Relaxed structures: HfZr3CN3

In HfZr3CN3, one Zr atom in 12 (site 2 of 3) was replaced by Sc or Ta. All runs used one cell of 32 atoms, in which the atoms and the lattice relaxed.

HfZr3CN3 (R3m), relaxed in PBE (VASP):
{"group": "R3m", "cell": {"a": 3.261, "c": 31.976}, "sites": [["C", "3a", 0, 0, 0.9997], ["Hf", "3a", 0, 0, 0.8743], ["N", "3a", 0, 0, 0.2469], ["N", "3a", 0, 0, 0.5018], ["N", "3a", 0, 0, 0.7515], ["Zr", "3a", 0, 0, 0.1258], ["Zr", "3a", 0, 0, 0.3747], ["Zr", "3a", 0, 0, 0.6253]]}

Sc substituting for Zr (site 2 of 3) in HfZr3CN3 (R3m), 1 in 12, relaxed in PBE (VASP):
{"group": "R3m", "cell": {"a": 6.518, "c": 31.943}, "sites": [["C", "3a", 0, 0, 0.5003], ["C", "9b", 0.1671, 0.3342, 0.8337], ["Hf", "3a", 0, 0, 0.6258], ["Hf", "9b", 0.0008, 0.5004, 0.6253], ["N", "3a", 0, 0, 0.253], ["N", "3a", 0, 0, 0.7485], ["N", "3a", 0, 0, 0.9982], ["N", "9b", 0, 0.5, 0.7486], ["N", "9b", 0.0003, 0.5001, 0.9981], ["N", "9b", 0.1673, 0.3345, 0.5864], ["Sc", "3a", 0, 0, 0.8754], ["Zr", "3a", 0, 0, 0.1247], ["Zr", "3a", 0, 0, 0.3744], ["Zr", "9b", 0.0004, 0.5002, 0.3743], ["Zr", "9b", 0.0008, 0.5004, 0.8746], ["Zr", "9b", 0.167, 0.3341, 0.459]]}

Ta substituting for Zr (site 2 of 3) in HfZr3CN3 (R3m), 1 in 12, relaxed in PBE (VASP):
{"group": "R3m", "cell": {"a": 6.502, "c": 31.894}, "sites": [["C", "3a", 0, 0, 0.4996], ["C", "9b", 0.1704, 0.3407, 0.832], ["Hf", "3a", 0, 0, 0.3742], ["Hf", "9b", 0.1672, 0.3343, 0.708], ["N", "3a", 0, 0, 0.0018], ["N", "3a", 0, 0, 0.2513], ["N", "3a", 0, 0, 0.7471], ["N", "9b", 0.0003, 0.5002, 0.0021], ["N", "9b", 0.0061, 0.5031, 0.7479], ["N", "9b", 0.167, 0.334, 0.5846], ["Ta", "3a", 0, 0, 0.128], ["Zr", "3a", 0, 0, 0.626], ["Zr", "3a", 0, 0, 0.8733], ["Zr", "9b", 0.0016, 0.5008, 0.1247], ["Zr", "9b", 0.1668, 0.3336, 0.9591], ["Zr", "9b", 0.1668, 0.3336, 0.2079]]}
